Relaxed structures: Mn2AuC

Films of Mn2AuC with (11-20) faces were cut to different thicknesses. Each has the bulk's composition, and bare surfaces. Indices refer to the conventional cell of the ordered crystal (R-3m). The in-plane lattice was held at the bulk's, and all atoms relaxed.

Mn2AuC (R-3m), spin-polarized, relaxed in PBEsol:
{"group": "R-3m", "cell": {"a": 2.88, "c": 19.375}, "sites": [["Au", "3a", 0, 0, 0], ["C", "3b", 0, 0, 0.5], ["Mn", "6c", 0, 0, 0.2193]]}

The (11-20) surface of Mn2AuC (R-3m), 4.3 Å film, spin-polarized, relaxed in PBEsol:
12
Lattice="6.6688 0 0 -1.2434 4.8302 0 0 0 15.8795" pbc="T T F"
C 3.334 0 6.549
Au -0.622 2.415 6.523
Mn 1.942 1.257 6.594
Mn 3.483 3.573 6.594
Au 0 0 7.94
Mn 4.137 1.084 7.94
C 2.713 2.415 7.94
Mn 1.288 3.746 7.94
C 3.334 0 9.331
Mn 1.942 1.257 9.285
Mn 3.483 3.573 9.285
Au -0.622 2.415 9.356

The (11-20) surface of Mn2AuC (R-3m), 4.3 Å film, spin-polarized, relaxed in r2SCAN (doubtful):
12
Lattice="6.7925 0.0049 0 -1.263 4.906 0 0 0 15.8795" pbc="T T F"
C 3.396 0.002 6.515
Mn 1.9 1.242 6.523
Au -0.631 2.453 6.488
Mn 3.629 3.669 6.523
Au 0 0 7.94
Mn 4.22 1.106 7.94
C 2.765 2.455 7.94
Mn 1.309 3.805 7.94
C 3.396 0.002 9.365
Mn 1.9 1.242 9.357
Au -0.631 2.453 9.392
Mn 3.629 3.669 9.357

The (11-20) surface of Mn2AuC (R-3m), 5.8 Å film, spin-polarized, relaxed in PBEsol:
16
Lattice="6.6688 0 0 -1.2434 4.8302 0 0 0 17.3192" pbc="T T F"
C 3.334 0 6.553
Mn 1.934 1.256 6.6
Au -0.622 2.415 6.649
Mn 3.492 3.574 6.6
Au 0 0 7.79
Mn 4.098 1.069 7.923
C 2.713 2.415 7.932
Mn 1.327 3.761 7.923
C 3.334 0 9.387
Mn 1.949 1.346 9.396
Mn 3.476 3.484 9.396
Au -0.622 2.415 9.529
Au 0 0 10.67
Mn 4.113 1.159 10.719
Mn 1.312 3.672 10.719
C 2.713 2.415 10.767

The (11-20) surface of Mn2AuC (R-3m), 5.8 Å film, spin-polarized, relaxed in r2SCAN (doubtful):
16
Lattice="6.7925 0.0049 0 -1.263 4.906 0 0 0 17.3192" pbc="T T F"
C 3.396 0.002 6.485
Mn 1.915 1.255 6.509
Mn 3.614 3.656 6.509
Au -0.631 2.453 6.596
Au 0 0 7.757
Mn 4.221 1.081 7.924
C 2.765 2.455 7.881
Mn 1.309 3.83 7.924
C 3.396 0.002 9.439
Mn 1.94 1.377 9.396
Mn 3.589 3.534 9.396
Au -0.631 2.453 9.562
Au 0 0 10.723
Mn 4.246 1.202 10.81
C 2.765 2.455 10.834
Mn 1.284 3.708 10.81

The (11-20) surface of Mn2AuC (R-3m), 7.2 Å film, spin-polarized, relaxed in PBEsol:
20
Lattice="6.6688 0 0 -1.2434 4.8302 0 0 0 18.759" pbc="T T F"
C 3.334 0 6.545
Mn 1.929 1.251 6.593
Au -0.622 2.415 6.56
Mn 3.497 3.58 6.593
Au 0 0 7.892
Mn 4.125 1.079 7.907
C 2.713 2.415 7.916
Mn 1.3 3.751 7.907
C 3.334 0 9.379
Mn 1.967 1.36 9.379
Au -0.622 2.415 9.379
Mn 3.459 3.47 9.379
C 2.713 2.415 10.843
Au 0 0 10.866
Mn 4.125 1.079 10.852
Mn 1.3 3.751 10.852
C 3.334 0 12.214
Mn 1.929 1.251 12.166
Au -0.622 2.415 12.199
Mn 3.497 3.58 12.166

The (11-20) surface of Mn2AuC (R-3m), 7.2 Å film, spin-polarized, relaxed in r2SCAN (doubtful):
20
Lattice="6.7925 0.0049 0 -1.263 4.906 0 0 0 18.759" pbc="T T F"
C 3.396 0.002 6.467
Mn 1.891 1.246 6.511
Au -0.631 2.453 6.48
Mn 3.639 3.664 6.511
Au 0 0 7.883
Mn 4.241 1.087 7.892
C 2.765 2.455 7.864
Mn 1.289 3.824 7.892
C 3.396 0.002 9.379
Mn 1.971 1.374 9.379
Au -0.631 2.453 9.379
Mn 3.559 3.537 9.379
Au 0 0 10.876
Mn 4.241 1.087 10.867
C 2.765 2.455 10.895
Mn 1.289 3.824 10.867
Mn 1.891 1.246 12.248
Mn 3.639 3.664 12.248
C 3.396 0.002 12.292
Au -0.631 2.453 12.279

The (11-20) surface of Mn2AuC (R-3m), 8.6 Å film, spin-polarized, relaxed in PBEsol:
24
Lattice="6.6688 0 0 -1.2434 4.8302 0 0 0 20.1987" pbc="T T F"
C 3.334 0 6.563
Mn 1.934 1.251 6.597
Au -0.622 2.415 6.618
Mn 3.491 3.579 6.597
Au 0 0 7.85
Mn 4.123 1.083 7.922
C 2.713 2.415 7.918
Mn 1.302 3.748 7.922
C 3.334 0 9.376
Mn 1.953 1.359 9.369
Mn 3.473 3.471 9.369
Au -0.622 2.415 9.474
Au 0 0 10.725
Mn 4.095 1.056 10.83
C 2.713 2.415 10.823
Mn 1.331 3.774 10.83
C 3.334 0 12.28
Mn 1.924 1.333 12.277
Au -0.622 2.415 12.348
Mn 3.501 3.498 12.277
Au 0 0 13.581
Mn 4.113 1.164 13.602
C 2.713 2.415 13.636
Mn 1.313 3.666 13.602

The (11-20) surface of Mn2AuC (R-3m), 8.6 Å film, spin-polarized, relaxed in r2SCAN (doubtful):
24
Lattice="6.7925 0.0049 0 -1.263 4.906 0 0 0 20.1987" pbc="T T F"
C 3.396 0.002 6.44
Mn 1.904 1.244 6.468
Au -0.631 2.453 6.51
Mn 3.626 3.667 6.468
Au 0 0 7.803
C 2.765 2.455 7.826
Mn 4.241 1.085 7.885
Mn 1.289 3.826 7.885
C 3.396 0.002 9.359
Mn 1.946 1.372 9.353
Mn 3.584 3.539 9.353
Au -0.631 2.453 9.463
Au 0 0 10.736
Mn 4.215 1.086 10.845
C 2.765 2.455 10.84
Mn 1.314 3.825 10.845
Mn 1.92 1.373 12.313
Mn 3.609 3.538 12.313
C 3.396 0.002 12.373
Au -0.631 2.453 12.396
Au 0 0 13.689
Mn 4.257 1.214 13.73
Mn 1.273 3.697 13.73
C 2.765 2.455 13.759
